Mo2SeTe3 (P-3m1)

The starting structure is that of MoTe2 (P6_3/mmc), with 1/4 of the Te replaced by Se in one ordered arrangement.

Method
We optimised the atoms and lattice with plane-wave rev-vdW-DF2 in VASP, keeping the symmetry.

Computing times, on virtual CPUs of a shared server
Method | k-points | One run
rev-vdW-DF2 (VASP) | 8×8×1 | 3.2 min on 2 CPUs
One run is the wall time to compute the 12-atom cell from scratch, at fixed geometry with those k-points, plus any analysis of its bands, orbitals and charges, which differs between methods.

Structure
Trigonal, P-3m1 (No. 164), with a = 3.476 Å, c = 27.632 Å
Se 2d (1/3, 2/3, 0.0562)
Mo 2d (2/3, 1/3, 0.1143), 2d (1/3, 2/3, 0.3717)
Te 2d (1/3, 2/3, 0.1812), 2d (2/3, 1/3, 0.4382), 2d (2/3, 1/3, 0.3051)

Properties
Property | rev-vdW-DF2
Formation energy (eV/atom) | −0.342